Relaxed structures: CoNiAs2

Films of CoNiAs2 with (11-20) faces were cut to different thicknesses. Each has the bulk's composition, and bare surfaces. The in-plane lattice was held at the bulk's, and all atoms relaxed.

CoNiAs2 (P-3m1), relaxed in PBE (Quantum ESPRESSO):
{"group": "P-3m1", "cell": {"a": 3.616, "c": 5.021}, "sites": [["As", "2d", "1/3", "2/3", 0.2598], ["Co", "1b", 0, 0, 0.5], ["Ni", "1a", 0, 0, 0]]}

The (11-20) surface of CoNiAs2 (P-3m1), 3.6 Å film, relaxed in PBE (Quantum ESPRESSO):
8
Lattice="5.0211 0 0 0 6.2629 0 0 0 14.8041" pbc="T T F"
As 3.722 1.566 6.207
As 1.299 4.697 6.207
Ni 0 0 7.402
Co 2.511 0 7.402
Ni 0 3.131 7.402
Co 2.511 3.131 7.402
As 1.299 1.566 8.597
As 3.722 4.697 8.597

The (11-20) surface of CoNiAs2 (P-3m1), 5.4 Å film, relaxed in PBE (Quantum ESPRESSO):
12
Lattice="5.0211 0 0 0 6.2629 0 0 0 16.6081" pbc="T T F"
As 3.703 1.165 6.463
As 1.318 5.098 6.463
Ni 0 3.131 6.705
Co 2.511 3.131 6.871
Ni 0 0 8.304
Co 2.511 0 8.304
As 1.205 1.969 8.304
As 3.816 4.294 8.304
Co 2.511 3.131 9.737
Ni 0 3.131 9.903
As 3.703 1.165 10.145
As 1.318 5.098 10.145

The (11-20) surface of CoNiAs2 (P-3m1), 7.2 Å film, relaxed in PBE (Quantum ESPRESSO):
16
Lattice="5.0211 0 0 0 6.2629 0 0 0 18.4122" pbc="T T F"
As 3.74 1.224 6.33
As 1.281 5.039 6.33
Ni 0 3.131 6.862
Co 2.511 3.131 6.865
Co 2.511 0 8.044
Ni 0 0 8.118
As 1.314 2.054 8.447
As 3.707 4.209 8.447
As 3.707 1.078 9.965
As 1.314 5.185 9.965
Ni 0 3.131 10.294
Co 2.511 3.131 10.368
Co 2.511 0 11.547
Ni 0 0 11.55
As 1.281 1.908 12.082
As 3.74 4.355 12.082
